Relaxed structures: Tl

Films of Tl with (111) faces were cut to different thicknesses. Each has the bulk's composition, and bare surfaces. The in-plane lattice was held at the bulk's, and all atoms relaxed.

The (111) surface of Tl (Im-3m), 5.7 Å film, relaxed in PBE (VASP):
5
Lattice="5.6201 0 0 -2.81 4.8671 0 0 0 17.5932" pbc="T T F"
Tl 0 3.245 6.767
Tl 2.81 1.622 7.406
Tl 0 0 8.797
Tl 0 3.245 10.187
Tl 2.81 1.622 10.827

The (111) surface of Tl (Im-3m), 9.2 Å film, relaxed in PBE (VASP):
8
Lattice="5.6201 0 0 -2.81 4.8671 0 0 0 21.0381" pbc="T T F"
Tl 2.81 1.622 7.214
Tl 0 3.245 7.216
Tl 0 0 8.768
Tl 2.81 1.622 10.517
Tl 0 3.245 10.521
Tl 0 0 12.27
Tl 2.81 1.622 13.822
Tl 0 3.245 13.824

The (111) surface of Tl (Im-3m), 12.6 Å film, relaxed in PBE (VASP):
11
Lattice="5.6201 0 0 -2.81 4.8671 0 0 0 24.483" pbc="T T F"
Tl 0 3.245 6.725
Tl 2.81 1.622 7.609
Tl 0 0 8.633
Tl 0 3.245 10.076
Tl 2.81 1.622 11.025
Tl 0 0 12.242
Tl 0 3.245 13.458
Tl 2.81 1.622 14.407
Tl 0 0 15.85
Tl 0 3.245 16.874
Tl 2.81 1.622 17.758

The (111) surface of Tl (Im-3m), 16.1 Å film, relaxed in PBE (VASP):
14
Lattice="5.6201 0 0 -2.81 4.8671 0 0 0 27.9279" pbc="T T F"
Tl 0 3.245 6.79
Tl 2.81 1.622 7.749
Tl 0 0 8.587
Tl 0 3.245 10.098
Tl 2.81 1.622 11.141
Tl 0 0 12.155
Tl 0 3.245 13.403
Tl 2.81 1.622 14.525
Tl 0 0 15.773
Tl 0 3.245 16.787
Tl 2.81 1.622 17.83
Tl 0 0 19.341
Tl 0 3.245 20.179
Tl 2.81 1.622 21.138
